Computed properties of WRe3O12 (Pmm2)

WRe3O12 was derived from WMo3O12 (Pm; itself made from MoO3 by substitution) by replacing Mo by Re.

Method
We optimised the atoms and lattice with plane-wave rVV10 in the DFT code, keeping the symmetry. We then ran r2SCAN+rVV10 on the result.

Computing times, on virtual CPUs of a shared Intel Xeon (Granite Rapids) server
Method | k-points | One run
rVV10 | 9×9×3 | 2.4 min on 2 CPUs
r2SCAN+rVV10 | 9×9×3 | 2.5 min on 1 CPU
One run is the wall time to compute the 16-atom cell from scratch, at fixed geometry with those k-points, plus any analysis of its bands, orbitals and charges, which differs between methods.

The density of states is a broadened average over interpolated bands, and can be 20% or more from the value at the Fermi level itself. The orbitals' densities at the program's own Fermi level add up to more than the rVV10 density of states. Two such values in three are over 10% too low, and some by half. The geometry comes from the rVV10 functional, which tends to make lattice constants too large, by up to about 3%.

Properties
Formation energy (eV/atom): rVV10 gives −1.807
Volume per atom (Å³): rVV10 gives 12.59
Density of states within 0.4 eV of E_F (states/eV per atom): rVV10 gives 0.34, r2SCAN+rVV10 gives 0.30

It has no band gap in rVV10, and the states at the Fermi level are mainly Re d and O p.

Experiment
A sample of this composition has been made, with a cell that fits P4/nmm (Polyakov et al., 2022).

Structure
The crystal is orthorhombic, Pmm2 (No. 25), with a = 3.777 Å, b = 3.797 Å, c = 14.042 Å. Its sites are O 1d (1/2, 1/2, 0.2759), 1b (0, 1/2, 0.7221), 1a (0, 0, 0.2249), 1c (1/2, 0, 0.7723), 1d (1/2, 1/2, 0.5598), 1b (0, 1/2, 0.4384), 1a (0, 0, 0.9370), 1c (1/2, 0, 0.0692), 1c (1/2, 0, 0.4079), 1b (0, 1/2, 0.0923), 1a (0, 0, 0.5895), 1d (1/2, 1/2, 0.9140); Re 1d (1/2, 1/2, 0.3972), 1b (0, 1/2, 0.6015), 1a (0, 0, 0.1036); W 1c (1/2, 0, 0.8943).